Tetragonal Mg2RhAu4 from first principles

The starting structure is a calculated one from the Alexandria database (agm006060595).

Method
r2SCAN: meta-GGA DFT (our DFT code), gave the structure
HSE06: hybrid DFT (our DFT code), relaxed for itself
PBEsol: plane-wave DFT (our DFT code), relaxed for itself

Computing times, on virtual CPUs of a shared AMD EPYC server
Method | k-points | One run
r2SCAN (our DFT code) | 9×9×9 | 67 s on 1 CPU
PBEsol (our DFT code) | 9×9×9 | 38 s on 1 CPU
TM (VASP) | 9×9×9 | not given
r2SCAN+rVV10 (our DFT code) | 9×9×9 | 36 s on 1 CPU
HSEsol (our DFT code) | 7×7×7 | 39 s on 6 CPUs
HSE06 (our DFT code) | 7×7×7 | 31 s on 8 CPUs
PBEsol+DMFT (w2dynamics) | 8×8×8 | not given
One run is the wall time to compute the 7-atom cell from scratch, at fixed geometry with those k-points, plus any analysis of its bands, orbitals and charges, which differs between methods. DMFT's k-points and times are for primitive cells, which can have fewer atoms, and one run covers its bands and all the iterations of its loop.

The resistivity is only the part that phonons cause in a perfect, ordered crystal, by the Boltzmann equation with harmonic phonons and no thermal expansion. In tests, half of 74 compounds measured 1.1 to 2 times r2SCAN's value, or 1.2 to 2.1 times PBEsol's, in part from their defects. A quarter measured more, carbides often several times as much, and a few about a third less than was computed. Spin-orbit coupling is left out, and can matter with Au: in tests with Ta, W, Re, Ir and Pt, leaving it out put the resistivity 4 to 36% low. The mean over directions is the inverse of the mean conductivity, and is near a polycrystal's value. HSE06 tends to make a metal's bands too wide and its moments too large, so a GGA is often nearer to measurement.

Structure
{"space_group": "I4/mmm (No. 139)", "abc_angstrom": [5.54, 5.54, 8.217], "angles": [90, 90, 90], "sites": [["Mg", "4c", 0, 0.5, 0], ["Rh", "2a", 0, 0, 0], ["Au", "8f", 0.25, 0.25, 0.25]]}

Properties
Formation energy (eV/atom): r2SCAN gives −0.403, HSE06 gives −0.413, PBEsol gives −0.378
Volume per atom (Å³): r2SCAN gives 18.01, HSE06 gives 18.11, PBEsol gives 17.70
Resistivity from phonons at 300 K (mean over directions), in μΩ cm: r2SCAN gives 12.9, PBEsol gives 12.8
Bulk modulus (GPa): PBEsol gives 126

It has no band gap in r2SCAN. It has none in HSEsol or HSE06 either. Local-orbital vdW-DF2 in the program SIESTA disagrees on the volume per atom, giving 20.50 Å³. Dynamical mean-field theory (PBEsol+DMFT in w2dynamics; U = 4.5 eV and J = 0.67 eV on Rh d) describes the paramagnet at 600 K. Such results depend on U and J. The paramagnet is a Fermi liquid. It has a mass enhancement of 1.1 and no large unscreened d moment.

Stability
At 0 K, r2SCAN finds no imaginary vibration in a supercell of 56 atoms.